Relaxed structures from a DFT study of O on S's site in MoS2 (P63/mmc)

They can include metastable forms and reference structures, such as a clean host or a free molecule. Learned potentials proposed many of the starting structures, and made any amorphous part.

A periodic cell (Mo18OS35), relaxed in r2SCAN+rVV10:
54
Lattice="9.5196 0 0 4.7598 8.2442 0 0 0 12.4361" pbc="T T T"
S 1.592 0.913 1.553
S 4.763 0.914 1.555
S 7.933 0.913 1.553
S 3.176 3.663 1.555
S 6.349 3.663 1.556
S 9.522 3.665 1.553
S 4.763 6.41 1.555
S 7.936 6.411 1.556
S 11.109 6.411 1.556
Mo 3.171 1.826 3.108
Mo 6.345 1.825 3.108
Mo 9.518 1.826 3.102
Mo 4.758 4.574 3.109
Mo 7.932 4.574 3.108
Mo 11.104 4.574 3.108
Mo 6.344 7.322 3.108
Mo 9.518 7.322 3.108
Mo 12.691 7.322 3.108
S 1.587 0.917 4.659
S 4.763 0.914 4.66
S 7.939 0.915 4.659
S 3.175 3.661 4.661
S 6.35 3.661 4.661
S 9.523 3.659 4.659
S 4.763 6.411 4.661
S 7.936 6.41 4.661
S 11.109 6.41 4.661
S 9.519 7.325 7.73
S 3.133 1.826 7.754
S 6.384 1.827 7.754
S 7.958 4.54 7.751
S 11.082 4.543 7.753
S 4.76 4.577 7.756
S 6.326 7.365 7.752
S 12.712 7.359 7.754
O 9.519 1.827 8.241
Mo 4.763 0.909 9.288
Mo 7.993 0.948 9.328
Mo 1.529 0.953 9.33
Mo 9.524 3.59 9.329
Mo 3.169 3.661 9.303
Mo 6.36 3.663 9.304
Mo 4.767 6.421 9.305
Mo 7.942 6.415 9.287
Mo 11.104 6.415 9.288
S 3.165 1.814 10.847
S 6.351 1.813 10.847
S 7.954 4.579 10.848
S 11.088 4.576 10.847
S 6.36 7.34 10.848
S 9.52 7.324 10.84
S 12.681 7.335 10.847
S 4.761 4.576 10.855
S 9.515 1.825 10.971

A periodic cell (Mo18OS35, charge +2), relaxed in r2SCAN+rVV10:
54
Lattice="9.5196 0 0 4.7598 8.2442 0 0 0 12.4361" pbc="T T T"
S 4.746 0.916 1.547
S 7.864 0.907 1.513
S 3.162 3.695 1.548
S 9.491 3.726 1.513
S 1.569 0.926 1.56
S 6.32 3.681 1.563
S 4.725 6.411 1.55
S 7.921 6.424 1.551
S 11.08 6.426 1.563
Mo 9.431 1.876 3.012
Mo 6.312 1.836 3.097
Mo 3.17 1.867 3.088
Mo 4.727 4.593 3.115
Mo 7.91 4.6 3.095
Mo 11.075 4.582 3.095
Mo 6.308 7.302 3.092
Mo 9.484 7.34 3.111
Mo 12.664 7.34 3.096
S 1.487 0.981 4.499
S 7.922 0.949 4.627
S 9.487 3.66 4.631
S 4.728 0.937 4.659
S 3.143 3.672 4.66
S 6.332 3.677 4.657
S 4.736 6.436 4.663
S 7.902 6.43 4.664
S 11.086 6.423 4.656
O 1.261 1.124 5.954
S 9.49 7.343 7.836
S 3.107 1.837 7.91
S 6.385 1.843 7.871
S 7.949 4.522 7.855
S 11.064 4.515 7.857
S 4.738 4.589 7.882
S 6.301 7.386 7.898
S 12.719 7.382 7.858
Mo 4.752 0.934 9.404
Mo 7.971 0.949 9.436
Mo 9.502 3.624 9.446
Mo 3.137 3.671 9.429
Mo 6.36 3.673 9.416
Mo 7.92 6.418 9.398
Mo 11.085 6.426 9.376
Mo 4.75 6.453 9.424
Mo 1.551 0.932 9.478
S 4.742 4.601 10.95
S 9.502 7.335 10.92
S 12.641 7.363 10.948
S 3.16 1.838 10.986
S 6.345 1.829 10.956
S 9.497 1.837 10.992
S 7.939 4.59 10.959
S 11.05 4.599 10.951
S 6.348 7.337 10.985

A periodic cell (Mo18OS35, charge +1, atomic moments summing to 0.9 μB), relaxed in r2SCAN+rVV10:
54
Lattice="9.5196 0 0 4.7598 8.2442 0 0 0 12.4361" pbc="T T T"
S 7.859 0.901 1.532
S 9.494 3.732 1.531
S 1.572 0.924 1.566
S 4.744 0.913 1.57
S 3.162 3.694 1.57
S 6.321 3.681 1.583
S 4.726 6.412 1.573
S 7.924 6.427 1.573
S 11.081 6.424 1.585
Mo 9.433 1.877 3.024
Mo 6.312 1.833 3.121
Mo 3.167 1.865 3.112
Mo 4.729 4.593 3.14
Mo 7.913 4.602 3.12
Mo 11.079 4.583 3.123
Mo 6.312 7.308 3.117
Mo 9.489 7.338 3.14
Mo 12.665 7.337 3.125
S 1.475 0.987 4.513
S 7.923 0.948 4.648
S 4.728 0.934 4.686
S 3.147 3.67 4.687
S 6.335 3.675 4.679
S 9.488 3.656 4.653
S 4.74 6.434 4.69
S 7.904 6.429 4.692
S 11.088 6.419 4.684
O 1.206 1.161 5.958
S 6.381 1.848 7.843
S 7.946 4.523 7.833
S 11.062 4.521 7.834
S 9.493 7.343 7.814
S 12.715 7.383 7.836
S 3.117 1.842 7.88
S 4.734 4.592 7.856
S 6.303 7.375 7.872
Mo 4.753 0.931 9.381
Mo 7.972 0.954 9.405
Mo 9.501 3.627 9.418
Mo 3.138 3.671 9.403
Mo 6.354 3.671 9.389
Mo 4.747 6.449 9.4
Mo 7.923 6.416 9.375
Mo 11.085 6.424 9.356
Mo 1.557 0.926 9.454
S 6.352 1.827 10.932
S 4.742 4.597 10.933
S 7.938 4.586 10.938
S 11.055 4.594 10.934
S 9.506 7.334 10.906
S 12.647 7.366 10.926
S 3.159 1.833 10.964
S 9.501 1.836 10.966
S 6.35 7.335 10.963

A periodic cell (Mo38OS75), relaxed in r2SCAN+rVV10:
114
Lattice="-11.1062 -8.2442 0 1.5866 -13.7404 0 -3.1732 -5.4962 12.4361" pbc="T T T"
S -7.932 -21.069 1.546
S -9.52 -18.319 1.546
S -6.347 -18.32 1.549
S -1.587 -15.572 1.548
S -9.52 -12.824 1.549
S -3.174 -12.825 1.549
S -0.002 -12.825 1.545
S -11.107 -10.076 1.548
S -7.934 -10.077 1.549
S -4.76 -10.077 1.548
S -1.587 -10.076 1.548
S -6.347 -7.328 1.548
S -3.174 -7.328 1.548
S 0 -7.328 1.549
S -4.761 -4.58 1.549
S -1.587 -4.58 1.548
S -7.935 -15.573 1.552
S -4.759 -15.573 1.552
S -6.347 -12.823 1.552
Mo -9.521 -20.153 3.098
Mo -6.348 -20.153 3.103
Mo -7.935 -17.406 3.105
Mo -4.761 -17.405 3.106
Mo -9.521 -14.657 3.105
Mo -6.347 -14.657 3.106
Mo -3.173 -14.657 3.105
Mo 0 -14.656 3.103
Mo -11.107 -11.908 3.103
Mo -7.934 -11.908 3.106
Mo -4.76 -11.908 3.105
Mo -1.586 -11.909 3.103
Mo -9.521 -9.159 3.103
Mo -6.347 -9.16 3.103
Mo -3.174 -9.161 3.103
Mo 0 -9.162 3.103
Mo -4.761 -6.413 3.103
Mo -1.587 -6.413 3.103
Mo -3.174 -3.664 3.104
S -7.938 -21.066 4.658
S -9.521 -18.326 4.659
S -6.348 -18.322 4.66
S -3.173 -18.321 4.659
S -11.107 -15.574 4.659
S -7.934 -15.574 4.66
S -4.76 -15.573 4.661
S -1.585 -15.572 4.659
S -9.521 -12.824 4.66
S -6.347 -12.824 4.661
S -3.172 -12.824 4.66
S 0.004 -12.822 4.658
S -11.107 -10.075 4.658
S -7.934 -10.074 4.659
S -4.76 -10.075 4.659
S -1.586 -10.077 4.658
S -6.348 -7.328 4.658
S -3.174 -7.329 4.658
S -1.587 -4.58 4.659
S -1.583 -17.395 7.749
S -12.688 -14.665 7.749
S -9.522 -14.661 7.747
S -6.356 -14.665 7.746
S -3.169 -14.655 7.747
S -7.938 -11.896 7.746
S -4.749 -11.91 7.746
S -6.351 -9.156 7.747
S -4.77 -6.414 7.749
S -11.08 -22.847 7.765
S -6.408 -20.156 7.766
S -11.073 -17.455 7.766
S -7.968 -17.455 7.766
S -4.775 -17.413 7.753
S -11.107 -11.892 7.753
S -1.527 -11.912 7.765
S -3.16 -9.169 7.753
S -9.548 -9.104 7.765
O -9.521 -20.153 8.265
Mo -9.52 -23.801 9.317
Mo -12.68 -18.328 9.317
Mo -6.361 -18.328 9.318
Mo -3.177 -18.318 9.302
Mo -11.099 -15.585 9.303
Mo -7.944 -15.585 9.302
Mo -4.764 -15.575 9.301
Mo -1.58 -15.558 9.303
Mo -12.691 -12.823 9.302
Mo -9.521 -12.82 9.301
Mo -6.347 -12.824 9.297
Mo -3.158 -12.826 9.302
Mo -7.94 -10.06 9.302
Mo -4.757 -10.077 9.301
Mo -6.363 -7.328 9.303
Mo -3.174 -7.331 9.302
Mo -11.044 -21.032 9.354
Mo -7.998 -21.031 9.354
Mo -9.521 -18.395 9.355
S -11.111 -22.886 10.872
S -7.929 -22.885 10.872
S -12.683 -20.164 10.872
S -6.358 -20.164 10.873
S -11.092 -17.408 10.873
S -7.95 -17.407 10.872
S -4.763 -17.404 10.861
S -1.586 -17.399 10.854
S -12.69 -14.661 10.854
S -9.521 -14.655 10.856
S -6.354 -14.658 10.852
S -3.175 -14.657 10.855
S -11.106 -11.906 10.861
S -7.933 -11.901 10.852
S -4.756 -11.912 10.851
S -6.347 -9.16 10.855
S -3.173 -9.162 10.861
S -4.766 -6.413 10.854
S -9.521 -20.153 10.998

A periodic cell (Mo18OS35), relaxed in HSE06:
54
Lattice="9.5196 0 0 4.7598 8.2442 0 0 0 12.4361" pbc="T T T"
S 1.59 0.912 1.572
S 4.761 0.913 1.574
S 7.932 0.911 1.572
S 3.175 3.662 1.574
S 6.347 3.661 1.574
S 9.521 3.663 1.572
S 4.761 6.409 1.574
S 7.935 6.409 1.574
S 11.108 6.409 1.574
Mo 3.171 1.826 3.108
Mo 6.345 1.825 3.108
Mo 9.518 1.826 3.102
Mo 4.758 4.574 3.109
Mo 7.931 4.573 3.108
Mo 11.104 4.573 3.108
Mo 6.344 7.322 3.108
Mo 9.518 7.322 3.108
Mo 12.691 7.322 3.108
S 1.585 0.916 4.64
S 4.761 0.913 4.642
S 7.937 0.914 4.64
S 3.173 3.66 4.642
S 6.349 3.66 4.642
S 9.521 3.658 4.64
S 4.761 6.41 4.642
S 7.934 6.409 4.642
S 11.108 6.409 4.642
S 9.521 7.327 7.749
S 3.134 1.827 7.772
S 6.386 1.829 7.772
S 7.96 4.541 7.77
S 11.083 4.544 7.771
S 4.761 4.578 7.774
S 6.328 7.366 7.771
S 12.714 7.36 7.773
O 9.52 1.828 8.26
Mo 4.763 0.909 9.288
Mo 7.993 0.948 9.328
Mo 1.529 0.953 9.33
Mo 9.524 3.591 9.329
Mo 3.169 3.661 9.303
Mo 6.36 3.663 9.304
Mo 4.767 6.421 9.305
Mo 7.942 6.415 9.287
Mo 11.104 6.415 9.288
S 3.166 1.816 10.828
S 6.352 1.814 10.828
S 4.762 4.578 10.837
S 7.955 4.58 10.829
S 11.089 4.578 10.828
S 6.361 7.341 10.829
S 9.521 7.325 10.822
S 12.682 7.337 10.828
S 9.517 1.826 10.952

A periodic cell (Mo18OS35), relaxed in DD-RSH-CAM:
54
Lattice="9.5196 0 0 4.7598 8.2442 0 0 0 12.4361" pbc="T T T"
S 1.59 0.912 1.573
S 4.761 0.913 1.574
S 7.932 0.912 1.573
S 3.175 3.662 1.573
S 6.348 3.662 1.574
S 9.521 3.664 1.572
S 4.761 6.41 1.574
S 7.934 6.409 1.574
S 11.108 6.41 1.574
Mo 3.171 1.825 3.107
Mo 6.345 1.825 3.107
Mo 9.517 1.825 3.102
Mo 4.758 4.573 3.107
Mo 7.931 4.573 3.107
Mo 11.103 4.573 3.107
Mo 6.344 7.322 3.108
Mo 9.517 7.322 3.107
Mo 12.691 7.322 3.108
S 1.585 0.916 4.64
S 4.761 0.913 4.64
S 7.938 0.915 4.641
S 3.174 3.66 4.641
S 6.349 3.66 4.641
S 9.522 3.657 4.64
S 4.761 6.41 4.641
S 7.934 6.409 4.641
S 11.108 6.409 4.64
S 9.521 7.326 7.748
S 3.13 1.827 7.773
S 6.39 1.83 7.774
S 7.961 4.537 7.771
S 11.082 4.54 7.772
S 4.761 4.578 7.775
S 6.325 7.369 7.772
S 12.716 7.363 7.774
O 9.52 1.828 8.27
Mo 4.763 0.909 9.288
Mo 1.524 0.955 9.331
Mo 7.997 0.951 9.329
Mo 9.524 3.586 9.331
Mo 3.17 3.661 9.303
Mo 6.36 3.663 9.303
Mo 4.767 6.421 9.304
Mo 7.944 6.416 9.287
Mo 11.103 6.416 9.288
S 3.165 1.815 10.827
S 6.352 1.814 10.826
S 4.762 4.577 10.836
S 7.956 4.58 10.828
S 11.089 4.577 10.827
S 6.361 7.342 10.828
S 9.521 7.325 10.821
S 12.682 7.337 10.827
S 9.517 1.825 10.956
